Relaxed structures: InTlTe2

Films of InTlTe2 with (101) faces were cut to different thicknesses. Each has the bulk's composition, and bare surfaces. Indices refer to the conventional cell of the ordered crystal (I4/mcm). The in-plane lattice was held at the bulk's, and all atoms relaxed.

InTlTe2 (I4/mcm), relaxed in PBEsol (Quantum ESPRESSO) (doubtful: the cell's symmetry or starting geometry may have kept it from a lower structure):
{"group": "I4/mcm", "cell": {"a": 7.999, "c": 7.325}, "sites": [["In", "4a", 0, 0, 0.25], ["Te", "8h", 0.2077, 0.2923, 0.5], ["Tl", "4b", 0, 0.5, 0.25]]}

The (101) surface of InTlTe2 (I4/mcm), 5.4 Å film, relaxed in PBEsol (Quantum ESPRESSO) (doubtful: the cells may differ in a second way, such as a distortion that only some of them made, so their differences needn't come from the stated change):
8
Lattice="6.7386 -0.0054 0 -1.9843 6.4399 0 0 0 16.1789" pbc="T T F"
Te 3.163 5.689 6.02
Tl 3.351 2.055 6.361
Te -0.147 2.92 7.126
In 5.083 5.151 7.954
In 1.648 4.797 8.225
Te 2.123 0.594 9.053
Tl 5.364 1.453 9.818
Te 3.568 4.258 10.159

The (101) surface of InTlTe2 (I4/mcm), 8.1 Å film, relaxed in PBEsol (Quantum ESPRESSO) (doubtful: the cells may differ in a second way, such as a distortion that only some of them made, so their differences needn't come from the stated change):
12
Lattice="6.7386 -0.0054 0 -1.9843 6.4399 0 0 0 18.8837" pbc="T T F"
Tl 1.997 3.415 5.359
Te 5.676 3.011 5.858
Te 2.26 6.161 7.132
In 4.445 4.522 7.662
Te 2.422 2.324 8.655
Tl 5.821 1.663 9.442
In 1.391 4.793 9.442
Te -1.272 5.053 10.229
In 2.219 1.193 11.221
Te 2.444 6.025 11.752
Te 0.413 1.926 13.025
Tl -0.104 4.968 13.524

The (101) surface of InTlTe2 (I4/mcm), 10.8 Å film, relaxed in PBEsol (Quantum ESPRESSO) (doubtful: the cells may differ in a second way, such as a distortion that only some of them made, so their differences needn't come from the stated change):
16
Lattice="6.7386 -0.0054 0 -1.9843 6.4399 0 0 0 21.5886" pbc="T T F"
Te 3.063 5.737 6.184
Tl 3.406 2.469 6.501
Te 0.109 2.933 6.995
In -1.23 5.371 7.135
Te 2.091 0.406 9.074
Tl 5.394 0.891 9.331
In 1.097 4.193 9.329
Te 3.839 3.938 9.818
Te 0.114 3.089 11.771
In 2.856 2.834 12.26
Tl -1.442 6.136 12.257
Te 3.846 0.181 12.515
In 5.182 1.656 14.453
Te 3.843 4.093 14.594
Tl 0.547 4.558 15.087
Te 0.89 1.29 15.405
